Orthorhombic MgNiGaO4 from first principles

MgNiGaO4 was built from MgVGaO4 (Imma) by replacing V by Ni.

Method
Structure relaxed by r2SCAN in the program VASP. Relaxed separately: PBEsol (VASP) and the machine-learned potential MACE-MPA-0.

Computing times, on virtual CPUs of a shared Intel Xeon server
Method | k-points | One run
r2SCAN (VASP) | 8×8×8 | not given
PBEsol (VASP) | 8×8×8 | not given
r2SCAN+rVV10 (VASP) | 8×8×8 | not given
HSE06 (VASP) | 4×4×4 | not given
MACE-MPA-0 | n/a | under 1 s on 1 CPU
PBEsol+DMFT (w2dynamics) | 8×8×8 | 11 min on 8 CPUs
One run is the wall time to compute the 14-atom cell from scratch, at fixed geometry with those k-points, plus any analysis of its bands, orbitals and charges, which differs between methods. DMFT's k-points and times are for primitive cells, which can have fewer atoms, and one run covers its bands and all the iterations of its loop.

r2SCAN tends to overstate a metal's moments. r2SCAN often misses the gap of magnetic compounds like this one. Optical values are for the mean permittivity over polarisations, from direct transitions, broadened by 0.1 eV or more, and lack excitons, local fields and phonons. They have a k-mesh of their own (12×12×12), which can leave them a few per cent off. Free electrons have Gaussian fillings of 0.2 eV here, and an assumed damping of 0.1 eV. In tests on known metals, the reflectance of orange or red light was typically 5 points off, but up to 30 in coloured ones such as copper and gold. Where d or f shells are partly filled, semilocal DFT can put their empty levels several eV too low, or make an insulator a metal, and the spectrum is then far off. In tests on known crystals, the index and extinction at 193 nm were typically 0.1 off, and at times 0.6. Bulk MgNiGaO4 was computed with parallel spins. At its relaxed geometry under PBEsol, one antiparallel start ends within 15 meV per magnetic atom, so the true order is left open. That test may not hold for r2SCAN, which finds much larger moments.

Structure
{"space_group": "Imma (No. 74)", "abc_angstrom": [5.83, 5.905, 8.023], "angles": [90, 90, 90], "sites": [["O", "8h", 0, 0.5129, 0.234], ["O", "8i", 0.2352, 0.25, 0.0032], ["Mg", "4d", 0.25, 0.25, 0.75], ["Ni", "4a", 0, 0, 0], ["Ga", "4e", 0, 0.25, 0.3612]]}

Stability
At 0 K, MACE-MPA-0 finds it unstable, with imaginary vibration at the zone centre (down to 49i cm⁻¹).

Properties
Property | r2SCAN | PBEsol | MACE-MPA-0
Formation energy (eV/atom) | −2.039 | −1.824 | n/a
Spin moment per atom (μB) | 0.14 | 0.14 | n/a
Volume per atom (Å³) | 9.86 | 9.84 | 10.29
Reflectance at 589 nm (%) | 19.0 | 20.0 | n/a
Refractive index at 589 nm | 2.31 | 2.25 | n/a
Extinction coefficient at 193 nm | 0.63 | 0.62 | n/a

It has no band gap in r2SCAN, and the states at the Fermi level are mainly Ni d and O p. Dynamical mean-field theory (PBEsol+DMFT in w2dynamics; U = 8.9 eV and J = 0.93 eV on Ni d; a static U of 8 eV on O p) describes the paramagnet at 600 K. Such results depend on U and J, and some true Mott insulators stay metals. The paramagnet is a metal whose quasiparticles are damped, so its mass enhancement is rough. It has a mass enhancement of 4.0 and unscreened d moments of up to 1.0 μB.